Relaxed structures: Cr3P

The amount of Co in Cr3P was varied, by putting it in place of one Cr atom (next to 12 Cr and 2 P) in cells of 32 and 16 atoms. In each cell the atoms and the lattice relaxed.

Cr3P (I-4), relaxed in r2SCAN (doubtful):
{"group": "I-4", "cell": {"a": 9.035, "c": 4.454}, "sites": [["Cr", "8g", 0.0288, 0.1414, 0.2494], ["Cr", "8g", 0.075, 0.6007, 0.4869], ["Cr", "8g", 0.1649, 0.7227, 0.0227], ["P", "8g", 0.045, 0.2102, 0.7449]]}

Co substituting for Cr (next to 12 Cr and 2 P) in Cr3P (I-4), 4.17% Co, relaxed in PBE (doubtful):
32
Lattice="-4.5669 4.5409 2.243 4.5409 4.5179 2.237 0.0059 -0.0004 -8.9593" pbc="T T T"
P 0.396 1.897 -7.814
Cr 2.022 2.986 -6.625
Cr -0.682 3.627 -6.629
Cr 0.252 1.258 -5.601
Cr -3.255 4.286 -5.585
Cr 3.26 4.765 -5.589
Cr -1.493 2.551 -4.573
Cr 0.935 3.827 -4.585
Cr 1.489 6.541 -4.571
Co -0.984 5.241 -4.532
P 0.427 1.888 -3.356
P -2.632 4.144 -3.375
P 2.617 4.927 -3.379
P -0.422 7.135 -3.355
Cr 2.024 3.01 -2.162
Cr -0.679 3.595 -2.191
Cr 0.673 5.44 -2.186
Cr -2.03 6.038 -2.148
Cr 0.271 1.285 -1.12
Cr -3.274 4.254 -1.108
Cr 3.249 4.81 -1.109
Cr -0.285 7.782 -1.124
Cr -1.507 2.517 -0.078
Cr 0.902 3.848 -0.059
Cr -0.935 5.217 -0.062
Cr 1.484 6.537 -0.084
P -2.649 4.125 1.107
P 2.622 4.927 1.116
P -0.435 7.175 1.131
Cr 0.662 5.467 2.323
Cr -2.055 6.056 2.299
Cr -0.287 7.779 3.36

Co substituting for Cr (next to 12 Cr and 2 P) in Cr3P (I-4), 8.33% Co, relaxed in PBE (doubtful):
16
Lattice="-0.0033 0.0013 4.4689 4.5901 -4.5368 2.2297 4.5384 4.4864 2.2324" pbc="T T T"
Cr 1.309 -0.264 1.135
Cr 3.089 -1.996 2.143
Co 3.587 0.695 2.177
P 1.943 -0.403 3.333
P 4.14 2.583 3.349
P 4.98 -2.657 3.366
Cr 6.608 -1.58 4.543
Cr 3.901 -0.932 4.546
Cr 5.249 0.901 4.541
Cr 2.5 1.515 4.526
Cr 4.841 -3.285 5.586
Cr 7.83 0.209 5.601
Cr 4.285 3.215 5.584
Cr 5.496 -0.726 6.596
Cr 6.053 1.973 6.615
P 7.189 0.36 7.808

Co substituting for Cr (next to 12 Cr and 2 P) in Cr3P (I-4), 8.33% Co, relaxed in r2SCAN (doubtful):
16
Lattice="-0.0024 0.003 4.432 4.5701 -4.5108 2.2105 4.5094 4.4531 2.2166" pbc="T T T"
Cr 1.304 -0.267 1.12
Cr 3.092 -1.984 2.118
Co 3.564 0.69 2.174
P 4.962 -2.644 3.344
P 1.939 -0.406 3.299
P 4.111 2.561 3.325
Cr 6.575 -1.566 4.513
Cr 3.893 -0.924 4.508
Cr 5.214 0.892 4.505
Cr 2.483 1.492 4.495
Cr 4.818 -3.273 5.548
Cr 4.255 3.198 5.544
Cr 7.793 0.198 5.553
Cr 5.465 -0.719 6.54
Cr 6.006 1.957 6.549
P 7.144 0.36 7.74
